Relaxed structures from a DFT study of interstitial O in GeSe (Pnma)

They can include metastable forms and reference structures, such as a clean host or a free molecule. Learned potentials proposed many of the starting structures, and made any amorphous part.

A periodic cell (Ge48OSe48, charge -1, atomic moments summing to 0.7 μB), relaxed in r2SCAN+rVV10:
97
Lattice="-10.9665 0 9.0978 10.9665 0 9.0978 0 11.3908 9.0978" pbc="T T T"
Se -1.535 1 2.145
Ge -1.318 2.776 3.888
Se 3.893 0.902 4.538
Ge 1.385 0.969 5.133
Ge 1.375 4.75 5.077
Ge -4.121 0.868 6.193
Se -1.613 0.925 6.844
Se 1.651 2.868 6.79
Se -1.596 4.708 6.849
Se 1.648 6.639 6.786
Ge 4.168 2.838 7.382
Ge -1.337 2.8 8.545
Ge -1.35 6.604 8.571
Se -7.104 0.97 9.028
Se 3.877 4.737 9.049
Se -3.841 2.821 9.134
Se 7.082 2.891 9.116
Se 3.909 1.005 9.17
Se -3.848 6.633 9.165
Ge -9.627 1.004 9.6
Ge 1.372 4.738 9.646
Ge 1.369 8.502 9.569
Ge 1.391 0.968 9.724
Ge -4.109 0.952 10.85
Ge -4.099 4.715 10.838
Ge 6.861 4.764 10.847
Ge 6.969 0.978 10.881
Ge -4.022 8.549 10.919
Se 1.653 10.463 11.228
Se 1.671 6.64 11.299
Se -1.604 0.932 11.437
Se -9.306 2.813 11.386
Se 1.664 2.89 11.407
Se -1.607 4.68 11.404
Se -1.524 8.424 11.357
Ge 4.174 6.583 11.789
Ge -6.794 6.637 11.938
Ge -6.801 2.824 11.956
Ge 4.175 2.89 11.982
Ge -1.344 2.828 13.128
Ge -1.33 6.578 13.123
Ge -0.54 10.065 13.11
Se 4.096 8.568 13.383
Se 7.146 2.824 13.639
Se -7.079 4.731 13.636
Se 3.876 4.827 13.646
Se -7.088 8.527 13.647
O 0.583 8.635 13.559
Se -3.768 10.418 13.645
Se 3.897 0.968 13.663
Se -3.836 2.834 13.73
Se -3.867 6.648 13.662
Se 7.157 6.633 13.688
Ge 1.385 0.948 14.175
Ge 1.355 4.75 14.212
Ge 1.925 8.559 14.721
Ge -4.196 8.605 15.307
Ge -4.076 0.946 15.438
Ge 6.886 4.699 15.359
Ge -4.094 4.779 15.4
Ge 6.88 8.524 15.4
Se 1.653 2.85 15.87
Se -1.593 0.957 16.036
Se -1.617 4.764 15.987
Se 9.371 8.525 15.989
Se -1.693 8.565 15.977
Se 1.547 6.484 16.12
Se 1.633 10.618 16.123
Ge 4.168 2.861 16.443
Ge -6.803 6.643 16.449
Ge -6.812 10.451 16.435
Ge 4.112 6.62 16.573
Ge 4.184 10.493 16.616
Ge -1.379 6.678 17.66
Ge -1.381 10.439 17.656
Ge 9.605 10.43 17.711
Ge -1.374 2.851 17.772
Se -7.088 8.55 18.148
Se 3.9 4.71 18.227
Se -3.87 6.672 18.257
Se 3.87 8.543 18.26
Se 7.121 10.429 18.277
Se -3.869 10.454 18.256
Ge 1.387 4.742 18.776
Ge 1.362 8.567 18.823
Ge -4.088 8.558 19.962
Se -1.596 4.787 20.5
Se 1.655 6.64 20.482
Se -1.585 8.559 20.537
Se 1.692 10.461 20.507
Ge -6.791 10.536 20.894
Ge 4.25 10.448 21.091
Ge -1.318 6.645 22.224
Ge -1.316 10.441 22.245
Se -3.807 10.449 22.821
Ge 1.366 8.542 23.285
Se 1.647 10.442 24.978

A periodic cell (Ge48OSe48, charge -2), relaxed in r2SCAN+rVV10:
97
Lattice="-10.9665 0 9.0978 10.9665 0 9.0978 0 11.3908 9.0978" pbc="T T T"
Se -1.724 0.832 2.283
Ge -1.406 2.725 3.96
Se 3.851 0.94 4.466
Ge 1.376 4.724 5.045
Ge 1.35 0.941 5.08
Ge -4.021 0.962 6.461
Se -1.548 4.663 6.747
Se 1.652 6.645 6.706
Se 1.657 2.838 6.769
Se -1.535 0.949 6.981
Ge 4.153 2.812 7.4
Ge -1.375 6.606 8.425
Ge -1.313 2.885 8.597
Se -3.833 6.553 8.839
Se 7.128 2.909 8.868
Se -7.12 0.947 9.006
Se 3.851 4.747 9.046
Se 3.811 0.918 9.129
Se -3.844 2.858 9.125
Ge -9.629 0.945 9.586
Ge 1.342 4.745 9.625
Ge 1.331 8.541 9.588
Ge 1.247 0.948 9.691
Ge 6.654 0.724 10.748
Ge 6.833 4.606 10.699
Ge -4.131 4.869 10.676
Ge -4.339 8.743 10.744
Ge -4.183 0.988 10.836
Se -9.353 2.831 11.295
Se 1.608 6.665 11.306
Se 1.622 10.437 11.283
Se -1.699 1.015 11.376
Se 1.621 2.869 11.35
Se -1.65 4.844 11.371
Se -1.739 8.624 11.389
Ge -6.845 2.833 11.864
Ge 4.161 2.862 11.903
Ge -6.82 6.639 11.869
Ge 4.116 6.66 11.877
Ge 4.126 10.439 11.868
Ge -1.406 2.935 13.073
Ge -1.414 6.745 13.07
Ge -1.28 10.422 13.096
Se 3.957 0.959 13.601
Se -7.092 4.725 13.568
Se 3.868 4.777 13.589
Se -7.02 8.541 13.571
Se 3.844 8.556 13.572
Se 7.113 2.749 13.722
Se -3.881 2.9 13.658
Se 7.086 6.58 13.653
Se -3.865 6.715 13.731
Se -3.695 10.434 14.019
Ge 1.461 0.947 14.083
Ge 1.365 4.777 14.17
Ge 1.345 8.557 14.188
Ge -4.089 0.948 15.338
Ge 6.876 8.535 15.33
Ge 6.89 4.713 15.42
Ge -4.088 4.76 15.424
Ge -4.035 8.512 15.557
Se -1.568 0.964 15.808
Se 1.646 2.859 15.835
Se 9.394 8.506 15.798
Se -1.563 4.809 15.877
Se 1.656 6.667 15.887
Se 1.645 10.445 15.889
Se -1.548 8.52 16.089
Ge 4.144 2.854 16.41
Ge -6.827 6.636 16.416
Ge -6.816 10.438 16.409
Ge 4.155 6.694 16.51
Ge 4.143 10.451 16.505
Ge -1.382 2.861 17.542
Ge 9.646 10.428 17.498
Ge -1.327 6.592 17.715
Ge -1.372 10.431 17.793
Se 7.16 10.433 17.933
Se 3.855 4.747 18.145
Se -7.126 8.541 18.109
Se -3.854 6.615 18.235
Se 3.811 8.595 18.235
Se -3.89 10.435 18.268
Ge 1.347 4.753 18.713
Ge 1.242 8.559 18.785
Ge -4.18 8.497 19.942
Se 1.606 6.634 20.441
Se -1.647 4.639 20.469
Se -1.695 8.477 20.475
Se 1.206 10.447 20.467
O 5.961 10.411 20.594
Ge 4.041 10.453 20.869
Ge -1.32 10.44 22.102
Ge -1.407 6.552 22.17
Se -3.879 10.441 22.719
Ge 1.453 8.555 23.162
Se 1.661 10.438 24.897

A periodic cell (Ge48OSe48, charge -2), relaxed in r2SCAN+rVV10:
97
Lattice="-10.9665 0 9.0978 10.9665 0 9.0978 0 11.3908 9.0978" pbc="T T T"
Se -1.642 1.046 2.278
Ge -1.406 2.948 3.978
Se 3.871 0.978 4.503
Ge 1.368 0.971 5.081
Ge 1.354 4.754 5.097
Ge -4.083 0.96 6.333
Se -1.559 0.999 6.788
Se 1.661 2.864 6.796
Se 1.65 6.644 6.798
Se -1.538 4.715 6.997
Ge 4.159 2.897 7.421
Ge -1.321 2.787 8.623
Ge -1.367 6.625 8.702
Se 7.14 2.747 8.842
Se -7.115 0.945 9.052
Se 3.858 0.948 9.053
Se -3.845 2.815 9.147
Se 3.818 4.797 9.149
Se -3.883 6.632 9.184
Ge -9.622 0.94 9.639
Ge 1.35 0.95 9.623
Ge 1.248 4.756 9.69
Ge 1.257 8.538 9.694
Ge -4.127 0.805 10.709
Ge 6.841 1.067 10.684
Ge 6.632 4.94 10.754
Ge -4.174 8.575 10.849
Ge -4.174 4.694 10.857
Se 1.612 2.832 11.348
Se -9.355 2.862 11.316
Se -1.642 0.835 11.381
Se -1.687 4.668 11.389
Se 1.216 6.643 11.368
Se -1.688 8.598 11.383
Se 1.627 10.452 11.361
O 5.971 6.597 11.509
Ge 4.049 6.656 11.78
Ge 4.153 2.836 11.867
Ge -6.846 2.858 11.882
Ge -6.844 6.639 11.87
Ge 4.169 10.454 11.915
Ge -1.311 6.637 13.016
Ge -1.398 2.747 13.084
Ge -1.401 10.525 13.075
Se 3.882 0.923 13.57
Se 3.951 4.739 13.568
Se -7.114 4.756 13.576
Se -3.868 6.639 13.63
Se -7.111 8.532 13.569
Se 3.962 8.551 13.611
Se -3.873 2.772 13.665
Se 7.111 2.914 13.744
Se -3.872 10.492 13.663
Se 7.277 6.635 14.031
Ge 1.383 0.923 14.15
Ge 1.461 4.748 14.07
Ge 1.467 8.533 14.088
Ge -4.082 4.729 15.338
Ge -4.087 8.538 15.343
Ge -4.075 0.908 15.433
Ge 6.942 4.713 15.57
Ge 6.947 8.552 15.573
Se 1.66 2.843 15.816
Se -1.563 4.705 15.806
Se 1.67 6.632 15.802
Se -1.568 8.558 15.813
Se 1.653 10.441 15.841
Se -1.547 0.858 15.858
Se 9.435 8.538 16.091
Ge 4.151 2.832 16.425
Ge 4.158 6.636 16.42
Ge 4.148 10.442 16.418
Ge -6.818 6.649 16.509
Ge -6.807 10.4 16.506
Ge -1.369 2.805 17.532
Ge -1.315 6.631 17.501
Ge -1.375 10.446 17.556
Ge 9.659 10.472 17.707
Se -3.798 6.632 17.945
Se -3.831 10.493 17.984
Se 3.845 4.737 18.116
Se 3.842 8.535 18.112
Se -7.148 8.504 18.233
Se 7.129 10.446 18.233
Ge 1.339 4.738 18.694
Ge 1.334 8.532 18.692
Ge -4.304 8.312 19.858
Se 1.618 6.635 20.388
Se 1.617 10.416 20.4
Se -1.731 4.825 20.491
Se -1.722 8.419 20.489
Ge 4.125 10.424 20.964
Ge -1.277 6.618 22.204
Ge -1.4 10.313 22.166
Se -3.846 10.336 22.83
Ge 1.356 8.529 23.282
Se 1.666 10.427 24.97

A periodic cell (Ge24OSe24, charge -2), relaxed in r2SCAN+rVV10:
49
Lattice="0 -3.7969 -9.0978 0 -11.3908 0 -10.9665 0 -4.5489" pbc="T T T"
Se -9.306 -12.238 -11.488
Se -9.333 -8.464 -11.492
Se -9.37 -4.671 -11.527
Ge -6.843 -8.406 -10.877
Ge -6.901 -4.639 -10.898
Ge -6.849 -12.223 -10.849
Ge -1.363 -12.12 -9.245
Se -7.187 -10.322 -9.182
Se -3.876 -8.546 -9.165
Se -7.239 -6.537 -9.197
Se -7.261 -2.752 -9.213
Se -4.011 -4.896 -9.132
Ge -1.499 -4.801 -9.1
Se -3.873 -12.341 -9.023
Ge -9.696 -6.597 -8.553
Ge -9.763 -2.767 -8.571
Ge -9.634 -10.348 -8.511
Ge -4.163 -10.397 -7.409
Ge -4.162 -6.734 -7.407
Ge -4.233 -2.934 -7.369
Se -1.761 -3.182 -7.031
Se -9.296 -12.27 -6.887
Se -1.684 -10.322 -6.938
Se -9.175 -8.464 -6.867
Se -9.301 -4.683 -6.91
Se -1.732 -6.823 -6.73
Ge -6.765 -12.25 -6.285
Ge -6.794 -4.631 -6.292
Ge -6.655 -8.438 -6.232
Ge -1.466 -12.239 -5.174
Ge -1.423 -4.896 -5.184
Se -3.974 -12.703 -5.014
Ge -1.437 -8.934 -4.828
Se -7.027 -10.382 -4.556
Se -7.115 -6.536 -4.588
Se -7.214 -2.756 -4.628
Se -3.867 -4.961 -4.542
Se -3.889 -8.621 -4.304
Ge -9.513 -10.326 -4.127
Ge -9.615 -6.557 -4.089
Ge -9.729 -2.788 -4.096
O -1.872 -10.787 -4.049
Ge -4.173 -2.915 -3.078
Ge -3.403 -10.785 -2.903
Ge -4.097 -6.721 -2.7
Se -1.756 -2.747 -2.411
Se -1.614 -6.684 -2.156
Se -1.278 -10.362 -1.471
Ge -1.414 -4.576 -0.707

A periodic cell (Ge48OSe48, charge -2), relaxed in r2SCAN+rVV10:
97
Lattice="-10.9665 0 9.0978 10.9665 0 9.0978 0 11.3908 9.0978" pbc="T T T"
Se -1.586 0.911 2.355
Ge -1.356 2.859 4.036
Se 3.888 0.914 4.472
Ge 1.388 0.914 5.025
Ge 1.336 4.71 5.059
Ge -4.015 0.916 6.232
Ge 6.845 0.911 6.406
Se -1.504 0.906 6.527
Se 1.643 2.808 6.741
Se -1.578 4.817 6.674
Se 1.643 6.602 6.764
Ge 4.127 2.816 7.332
Ge -1.353 6.518 8.506
Ge -1.428 2.529 8.572
Se -3.963 2.974 8.885
Se 3.832 0.916 9.033
Se 3.856 4.705 9.033
Se -7.074 0.911 9.07
Se 7.107 2.816 9.189
Se -3.845 6.584 9.162
O -2.001 0.856 9.399
Ge -9.575 0.911 9.594
Ge 1.342 4.684 9.626
Ge 1.331 8.486 9.616
Ge 1.351 0.922 9.688
Ge -3.591 0.871 10.454
Ge -4.099 4.643 10.79
Ge 6.887 0.914 10.903
Ge 6.886 4.747 10.868
Ge -4.086 8.467 10.864
Se -9.316 2.822 11.289
Se 1.624 6.59 11.316
Se 1.65 10.398 11.297
Se 1.695 2.815 11.355
Se -1.616 4.554 11.403
Se -1.601 8.451 11.408
Ge -6.812 2.824 11.866
Ge 4.191 2.824 11.916
Ge -6.842 6.622 11.872
Ge 4.132 6.597 11.884
Ge 4.157 10.395 11.867
Se -1.294 0.932 12.043
Ge -1.396 6.524 13.103
Ge -1.361 10.357 13.136
Ge -1.364 2.93 13.429
Se 3.93 0.918 13.616
Se 7.108 2.86 13.632
Se -7.116 4.715 13.566
Se 3.861 4.717 13.603
Se -3.899 6.491 13.564
Se 7.075 6.713 13.601
Se -7.102 8.502 13.592
Se 3.863 8.506 13.574
Se -3.865 10.367 13.629
Se -3.889 2.774 13.779
Ge 1.428 0.917 14.199
Ge 1.348 4.702 14.205
Ge 1.356 8.507 14.154
Ge -4.043 8.424 15.33
Ge -4.169 4.712 15.383
Ge 6.935 4.785 15.35
Ge 6.817 8.5 15.418
Se -1.583 8.357 15.719
Se 1.645 10.412 15.837
Se 1.648 2.818 15.92
Se 1.653 6.625 15.875
Se -1.607 0.912 16.023
Se -1.652 4.702 16.039
Se 9.328 8.512 16.039
Ge -6.819 6.599 16.436
Ge 4.131 10.411 16.433
Ge 4.164 2.83 16.476
Ge 4.16 6.626 16.458
Ge -6.813 10.389 16.469
Ge -1.351 6.693 17.587
Ge -1.444 10.606 17.62
Ge -1.367 2.828 17.73
Ge 9.605 10.391 17.73
Se -3.99 10.185 17.908
Se 3.857 8.529 18.142
Se 3.853 4.738 18.164
Se -3.846 6.611 18.242
Se -7.134 8.475 18.15
Se 7.109 10.402 18.287
Ge 1.35 4.732 18.703
Ge 1.338 8.54 18.726
Ge -4.128 8.558 19.843
Se 1.616 6.63 20.414
Se -1.596 4.77 20.507
Se -1.642 8.662 20.499
Se 1.685 10.414 20.455
Ge 4.182 10.405 21.007
Ge -1.396 6.704 22.191
Ge -1.371 10.306 22.511
Se -3.887 10.43 22.892
Ge 1.352 8.522 23.28
Se 1.634 10.402 25.006

A periodic cell (Ge48OSe48), relaxed in r2SCAN+rVV10:
97
Lattice="-10.9665 0 9.0978 10.9665 0 9.0978 0 11.3908 9.0978" pbc="T T T"
Se -1.693 0.902 2.289
Ge -1.357 2.753 3.944
Se 3.867 0.974 4.512
Ge 1.353 0.963 5.069
Ge 1.347 4.779 5.059
Ge -4.07 0.935 6.318
Se 1.637 2.886 6.756
Se -1.596 4.718 6.847
Se 1.635 6.651 6.811
Se -1.577 0.95 6.889
Ge 4.16 2.916 7.292
Ge -1.341 2.852 8.576
Ge -1.347 6.612 8.551
Se 3.877 1.005 8.956
Se 7.051 2.877 8.992
Se -7.139 0.965 9.113
Se 3.864 4.76 9.063
Se -3.839 6.586 9.099
Se -3.846 2.831 9.156
Ge 1.394 1.051 9.548
Ge 1.346 4.781 9.629
Ge -9.686 0.961 9.701
Ge 1.341 8.553 9.667
Ge 6.835 4.657 10.746
Ge 6.314 0.642 10.845
Ge -4.101 4.74 10.837
Ge -4.135 8.493 10.819
Ge -4.111 0.942 10.865
Se 1.632 2.859 11.314
Se -1.613 0.94 11.447
Se -9.352 2.871 11.375
Se -1.608 4.748 11.436
Se 1.629 6.644 11.356
Se -1.594 8.538 11.39
Se 1.621 10.443 11.374
Ge -6.837 6.649 11.84
Ge -6.834 2.868 11.897
Ge 4.137 2.894 11.892
Ge 4.144 6.657 11.901
Ge 4.135 10.459 11.91
Ge -1.375 2.855 13.143
Ge -1.369 6.675 13.125
Ge -1.278 10.473 13.054
Se 3.867 4.746 13.61
Se -7.103 4.797 13.578
Se 3.863 8.548 13.606
Se 3.791 1.03 13.717
Se 7.109 2.805 13.687
Se -3.864 2.855 13.719
Se 7.096 6.6 13.675
Se -3.856 6.671 13.703
Se -7.121 8.539 13.661
Se -3.777 10.442 13.742
Ge 1.344 4.745 14.197
Ge 1.347 8.553 14.175
Ge 1.209 0.985 14.325
Ge -4.103 0.948 15.411
Ge 6.857 4.691 15.383
Ge 6.854 8.497 15.385
Ge -4.076 8.556 15.416
Ge -4.087 4.756 15.45
Se -1.578 4.777 15.939
Se 1.637 6.646 15.882
Se 1.628 10.454 15.882
Se -1.603 0.939 15.969
Se 1.611 2.883 15.954
Se 9.365 8.524 15.955
Se -1.584 8.553 15.995
Ge 4.148 6.638 16.439
Ge 4.141 10.437 16.393
Ge 4.134 2.854 16.52
Ge -6.811 6.676 16.501
Ge -6.83 10.469 16.52
Ge -1.454 2.862 17.69
Ge -1.356 6.643 17.674
Ge -1.359 10.446 17.696
Ge 9.587 10.44 17.699
Se 3.888 8.538 18.12
Se 3.865 4.766 18.189
Se -3.86 6.65 18.231
Se -7.101 8.56 18.205
Se 7.089 10.351 18.165
Se -3.861 10.44 18.254
Ge 1.403 8.491 18.64
Ge 1.336 4.741 18.742
Ge -4.113 8.523 19.948
O 5.068 10.558 20.293
Se 1.621 6.677 20.414
Se 1.564 10.471 20.351
Se -1.629 4.7 20.471
Se -1.613 8.526 20.522
Ge 3.719 10.498 21.398
Ge -1.387 6.582 22.189
Ge -1.409 10.417 22.25
Se -3.89 10.424 22.791
Ge 1.257 8.556 23.383
Se 1.598 10.451 25.068

A periodic cell (Ge48OSe48), relaxed in r2SCAN+rVV10:
97
Lattice="-10.9665 0 9.0978 10.9665 0 9.0978 0 11.3908 9.0978" pbc="T T T"
Se -1.617 0.949 2.316
Ge -1.325 2.855 3.992
Se 3.881 0.917 4.493
Ge 1.394 0.911 5.071
Ge 1.387 4.733 5.051
Ge -4.123 0.942 6.288
Se 1.631 6.644 6.745
Se -1.61 0.951 6.833
Se 1.626 2.845 6.759
Se -1.615 4.741 6.882
Ge 4.12 2.863 7.356
Ge -1.329 2.813 8.562
Ge -1.376 6.546 8.645
Se 3.862 4.769 9.038
Se -7.091 0.925 9.058
Se 3.854 1.015 9.091
Se -3.849 2.833 9.123
Se 7.124 2.821 9.098
Se -3.865 6.591 9.237
Ge -9.594 0.934 9.617
Ge 1.361 0.985 9.644
Ge 1.359 4.742 9.621
Ge 1.376 8.535 9.602
Ge -4.143 0.913 10.779
Ge 6.853 4.739 10.76
Ge 6.84 0.961 10.858
Ge -4.156 4.673 10.897
Ge -4.129 8.558 10.904
Se 1.616 2.878 11.35
Se 1.591 6.639 11.308
Se 1.607 10.423 11.301
Se -1.619 0.944 11.361
Se -9.378 2.798 11.356
Se -1.631 4.714 11.427
Se -1.62 8.531 11.416
Ge -6.87 2.831 11.826
Ge 4.132 2.902 11.911
Ge -6.852 6.636 11.869
Ge 4.085 6.658 11.883
Ge 4.103 10.418 11.886
Ge -1.331 2.813 13.118
Ge -1.345 6.626 13.126
Ge -1.337 10.434 13.123
Se 3.888 0.992 13.616
Se -7.094 4.731 13.557
Se 3.88 4.786 13.607
Se 7.215 6.569 13.562
Se 3.796 8.535 13.563
Se -7.064 8.554 13.585
Se -3.848 2.795 13.699
Se 7.121 2.857 13.679
Se -3.856 6.62 13.678
Se -3.852 10.435 13.682
Ge 1.406 1.015 14.202
Ge 1.378 4.845 14.257
Ge 1.297 8.5 14.252
Ge 7.296 8.488 14.976
Ge -4.113 0.939 15.435
Ge -4.117 4.722 15.387
Ge 6.851 4.716 15.387
Ge -4.124 8.523 15.38
Se 1.646 2.893 15.922
Se -1.596 4.716 15.905
Se 1.722 6.682 15.914
Se -1.608 8.538 15.904
Se 1.608 10.441 15.911
Se -1.603 0.916 15.969
Se 9.435 8.521 16.042
O 5.943 8.441 16.086
Ge -6.836 6.65 16.423
Ge -6.833 10.452 16.433
Ge 4.754 6.967 16.481
Ge 4.144 10.5 16.473
Ge 4.151 2.927 16.555
Ge -1.312 2.851 17.639
Ge -1.256 6.63 17.572
Ge -1.322 10.428 17.615
Ge 9.582 10.503 17.754
Se -7.089 8.54 18.132
Se -3.809 6.622 18.162
Se 3.913 8.645 18.237
Se -3.847 10.429 18.167
Se 3.932 4.698 18.319
Se 7.098 10.451 18.277
Ge 1.472 4.713 18.695
Ge 1.411 8.538 18.669
Ge -4.118 8.513 19.85
Se -1.59 4.708 20.417
Se 1.615 6.65 20.407
Se -1.578 8.535 20.394
Se 1.614 10.454 20.428
Ge 4.126 10.489 20.999
Ge -1.158 6.61 22.034
Ge -1.217 10.428 22.079
Se -3.815 10.443 22.715
Ge 1.428 8.561 23.236
Se 1.635 10.453 24.957

A periodic cell (Ge48OSe48, charge -1, atomic moments summing to 0.7 μB), relaxed in r2SCAN+rVV10:
97
Lattice="-10.9665 0 9.0978 10.9665 0 9.0978 0 11.3908 9.0978" pbc="T T T"
Se -1.537 0.896 2.141
Ge -0.539 3.221 4.008
Se 3.897 1.002 4.546
O 0.588 4.637 4.471
Ge 1.387 0.934 5.148
Ge 1.929 4.726 5.631
Ge -4.126 1.036 6.187
Se -1.614 0.979 6.833
Se -1.689 4.73 6.882
Se 1.648 2.666 7.039
Se 1.548 6.812 7.016
Ge 4.216 2.798 7.54
Ge -1.38 2.853 8.556
Ge -1.376 6.617 8.565
Se -7.092 0.932 9.024
Se -3.875 6.618 9.15
Se 3.915 0.898 9.199
Se -3.871 2.836 9.153
Se 7.115 2.87 9.171
Se 3.882 4.759 9.171
Ge -9.616 0.89 9.59
Ge 1.388 0.93 9.722
Ge 1.366 4.723 9.722
Ge 1.386 8.557 9.666
Ge -4.109 8.518 10.846
Ge -4.111 0.946 10.851
Ge 6.972 0.924 10.873
Ge -4.086 4.733 10.863
Ge 6.945 4.75 10.915
Se -9.312 2.818 11.23
Se -1.603 0.966 11.442
Se 1.696 2.83 11.411
Se -1.58 4.737 11.44
Se 1.652 6.662 11.377
Se -1.596 8.512 11.395
Se 1.663 10.476 11.38
Ge -6.783 2.753 11.799
Ge -6.794 6.702 11.8
Ge 4.171 6.661 11.935
Ge 4.256 2.849 11.998
Ge 4.167 10.471 11.96
Ge -1.312 10.518 12.989
Ge -1.31 2.851 13.149
Ge -1.317 6.659 13.122
Se -6.865 4.715 13.392
Se 7.194 2.873 13.633
Se 3.885 4.771 13.647
Se 3.886 8.562 13.637
Se -3.82 10.474 13.631
Se 3.896 0.937 13.668
Se -3.804 2.843 13.731
Se 7.11 6.649 13.655
Se -3.81 6.663 13.697
Se -7.086 8.468 13.652
Ge 1.382 0.957 14.18
Ge 1.371 4.756 14.186
Ge 1.375 8.553 14.191
Ge 6.776 4.688 15.297
Ge -4.076 0.951 15.443
Ge -4.079 4.768 15.412
Ge 6.868 8.509 15.398
Ge -4.072 8.6 15.359
Se 1.648 2.858 15.884
Se 1.652 6.655 15.89
Se -1.584 8.591 15.944
Se 1.664 10.431 15.906
Se -1.588 0.951 16.029
Se -1.586 4.772 15.994
Se 9.344 8.526 15.98
Ge 4.16 2.85 16.439
Ge -6.8 10.434 16.434
Ge 4.17 6.659 16.46
Ge 4.187 10.456 16.511
Ge -6.854 6.68 16.57
Ge -1.321 10.503 17.637
Ge -1.359 2.868 17.715
Ge -1.339 6.7 17.674
Ge 9.602 10.445 17.762
Se 3.884 4.748 18.158
Se -7.062 8.59 18.227
Se 3.876 8.555 18.172
Se 7.09 10.395 18.216
Se -3.831 10.473 18.228
Se -3.844 6.67 18.255
Ge 1.371 4.783 18.68
Ge 1.366 8.551 18.761
Ge -4.103 8.582 19.933
Se -1.519 4.873 20.449
Se 1.663 6.646 20.415
Se -1.606 8.613 20.498
Se 1.658 10.406 20.521
Ge 4.173 10.404 21.082
Ge -1.319 6.72 22.216
Ge -1.349 10.463 22.231
Se -3.845 10.454 22.828
Ge 1.352 8.543 23.306
Se 1.649 10.442 24.969

A periodic cell (Ge24OSe24, charge -1, atomic moments summing to 0.6 μB), relaxed in r2SCAN+rVV10:
49
Lattice="0 -3.7969 -9.0978 0 -11.3908 0 -10.9665 0 -4.5489" pbc="T T T"
Ge -9.751 -14.229 -13.05
Se -9.368 -8.491 -11.494
Se -9.35 -4.803 -11.484
Se -9.488 -12.307 -11.373
Ge -7.01 -12.26 -10.935
Ge -6.912 -8.458 -10.84
Ge -6.893 -4.678 -10.829
Ge -1.523 -12.329 -9.585
Se -4.09 -12.206 -9.325
Se -7.241 -10.381 -9.2
Se -7.268 -2.793 -9.189
Se -3.74 -8.548 -9.059
Se -7.214 -6.592 -9.15
Se -3.636 -4.908 -9.118
Ge -9.685 -10.389 -8.543
Ge -9.674 -6.552 -8.468
Ge -9.693 -2.926 -8.52
Ge -3.439 -2.806 -7.85
Ge -4.319 -10.447 -7.464
Ge -4.104 -6.703 -7.352
Se -9.369 -12.306 -6.892
Se -9.177 -4.718 -6.86
Se -1.83 -10.553 -6.762
Se -9.343 -8.502 -6.835
O -4.856 -2.855 -6.769
Se -1.661 -6.72 -6.662
Se -1.416 -3.002 -6.426
Ge -6.865 -12.179 -6.252
Ge -5.94 -4.3 -6.303
Ge -6.887 -8.405 -6.143
Ge -1.439 -8.671 -5.044
Ge -1.346 -12.302 -4.938
Ge -1.335 -4.95 -4.831
Se -7.045 -2.692 -4.595
Se -3.826 -12.388 -4.465
Se -7.276 -10.368 -4.532
Se -7.218 -6.603 -4.486
Se -3.91 -8.613 -4.426
Se -3.898 -4.83 -4.444
Ge -9.636 -6.631 -4.053
Ge -9.535 -2.874 -4.149
Ge -4.201 -10.561 -2.776
Ge -4.202 -2.902 -2.791
Ge -4.174 -6.743 -2.691
Se -1.666 -2.941 -2.335
Se -1.692 -10.442 -2.191
Se -1.623 -6.688 -2.241
Ge -1.105 -1.045 -0.697
Ge -1.208 -4.779 -0.596

A periodic cell (Ge24OSe24), relaxed in HSE06:
49
Lattice="0 -3.7969 -9.0978 0 -11.3908 0 -10.9665 0 -4.5489" pbc="T T T"
Ge -9.678 -14.24 -13.086
Ge -9.116 -6.568 -12.688
Se -9.306 -12.303 -11.451
Se -9.196 -8.543 -11.36
Se -9.077 -4.641 -11.344
Ge -6.809 -12.287 -10.801
Ge -6.575 -8.519 -10.626
Ge -6.14 -4.65 -10.43
Ge -1.452 -8.659 -9.627
Se -3.812 -12.412 -9.073
Se -7.171 -10.43 -9.084
Se -3.953 -8.603 -9.037
Se -7.073 -6.636 -9.01
Se -3.881 -4.778 -9.024
Se -7.098 -2.709 -9.025
Ge -9.721 -10.361 -8.66
Ge -9.621 -6.599 -8.695
Ge -9.618 -2.861 -8.68
Ge -4.186 -10.542 -7.391
Ge -4.315 -6.659 -7.362
Ge -4.204 -2.893 -7.369
Se -9.451 -12.287 -6.993
Se -9.425 -8.485 -6.968
Se -9.343 -4.736 -7.001
Se -1.848 -6.652 -6.763
Se -1.733 -2.89 -6.763
Se -1.734 -10.456 -6.727
Ge -6.934 -12.166 -6.391
Ge -6.94 -8.472 -6.388
Ge -6.894 -4.766 -6.429
Ge -1.383 -12.38 -5.092
Ge -1.429 -4.787 -5.085
Ge -1.499 -8.548 -5.034
Se -7.058 -2.792 -4.759
Se -7.254 -10.357 -4.669
Se -7.244 -6.591 -4.698
O -10.454 -2.805 -4.699
Se -3.828 -12.389 -4.473
Se -3.974 -8.59 -4.541
Se -3.898 -4.747 -4.485
Ge -9.688 -6.616 -4.038
Ge -4.246 -6.697 -2.861
Ge -4.07 -10.465 -2.812
Ge -4.109 -2.863 -2.785
Se -1.665 -10.428 -2.337
Se -1.8 -6.689 -2.26
Se -1.665 -3.002 -2.232
Ge -1.366 -8.628 -0.657
Ge -0.628 -1.366 -0.544
